Trigonal Cu4In2Sn from first principles

Cu4In2Sn was derived from Au4In2Sn (R-3m) by replacing Au by Cu.

Method
PBEsol: plane-wave DFT (VASP), gave the structure

Computing times, on virtual CPUs of a shared Intel Xeon server
Method | k-points | One run
PBEsol (VASP) | 12×12×12 | 3.2 min on 4 CPUs
r2SCAN (VASP) | 12×12×12 | 6.4 min on 8 CPUs
One run is the wall time to compute the 7-atom cell from scratch, at fixed geometry with those k-points, plus any analysis of its bands, orbitals and charges, which differs between methods.

A machine-learned potential finds that this structure, once disturbed, distorts and gains at least 143 meV per atom. The density of states is a broadened average over interpolated bands, and can be 20% or more from the value at the Fermi level itself.

Structure
data_Cu4In2Sn
_symmetry_space_group_name_H-M 'R-3m'
_symmetry_Int_Tables_number 166
_cell_length_a 3.133
_cell_length_b 3.133
_cell_length_c 41.695
_cell_angle_alpha 90
_cell_angle_beta 90
_cell_angle_gamma 120
loop_
_atom_site_label
_atom_site_fract_x
_atom_site_fract_y
_atom_site_fract_z
In1 0 0 0.2351
Sn1 0 0 0
Cu1 0 0 0.1469
Cu2 0 0 0.3825

Properties
Property | PBEsol
Formation energy (eV/atom) | 0.192
Volume per atom (Å³) | 16.88
Density of states at E_F (states/eV per atom) | 0.26

It has no band gap in PBEsol. With 16×16×16 k-points in place of 12×12×12, PBEsol gives a density of states at E_F of 0.31 states/eV per atom. The machine-learned potential PET-OMat-S has no result, as it relaxes the parent to another structure.

Stability
In PBEsol it is unstable against its elements.